Pd2NiSi4 (R-3m)

This crystal was modelled from Pd2NiSn4 (R-3m) by replacing Sn by Si.

How was it computed?
We optimised the atoms and lattice with plane-wave r2SCAN in our DFT code, keeping the symmetry. For comparison we relaxed it with PBEsol (our DFT code) and the machine-learned potential SevenNet-l3i5.

Computing times, on virtual CPUs of a shared AMD EPYC server
Method | k-points | One run
r2SCAN (our DFT code) | 12×12×12 | 83 s on 1 CPU
r2SCAN (VASP) | 12×12×12 | not given
PBEsol (our DFT code) | 12×12×12 | 50 s on 1 CPU
r2SCAN+rVV10 (our DFT code) | 12×12×12 | 50 s on 1 CPU
HSE06 (our DFT code) | 10×10×10 | 36 s on 12 CPUs
HSEsol (our DFT code) | 10×10×10 | 34 s on 12 CPUs
SevenNet-l3i5 | n/a | under 1 s on 1 CPU
One run is the wall time to compute the 7-atom cell from scratch, at fixed geometry with those k-points, plus any analysis of its bands, orbitals and charges, which differs between methods.

The properties listed below are for a state with no moment on Ni. The density of states is a broadened average over interpolated bands, and can be 20% or more from the value at the Fermi level itself.

What does the calculation predict?
Property | r2SCAN | PBEsol | SevenNet-l3i5
Formation energy (eV/atom) | −0.297 | −0.402 | −0.373
Volume per atom (Å³) | 14.79 | 14.61 | 14.86
Bulk modulus (GPa) | n/a | n/a | 123
Density of states at E_F (states/eV per atom) | 0.32 | 0.33 | n/a
Highest phonon at Γ (cm⁻¹) | n/a | 357 | 371

It has no band gap in r2SCAN. It has none in HSE06 or HSEsol either.

What is known of its stability?
At 0 K, PBEsol finds no imaginary vibration at the zone centre, though SevenNet-l3i5 finds it unstable, with imaginary vibration in a supercell of 28 atoms (down to 71i cm⁻¹).

Where are the atoms?
data_Pd2NiSi4
_symmetry_space_group_name_H-M 'R-3m'
_symmetry_Int_Tables_number 166
_cell_length_a 3.712
_cell_length_b 3.712
_cell_length_c 26.023
_cell_angle_alpha 90
_cell_angle_beta 90
_cell_angle_gamma 120
loop_
_atom_site_label
_atom_site_fract_x
_atom_site_fract_y
_atom_site_fract_z
Ni1 0 0 0
Pd1 0 0 0.0965
Si1 0 0 0.1918
Si2 0 0 0.3683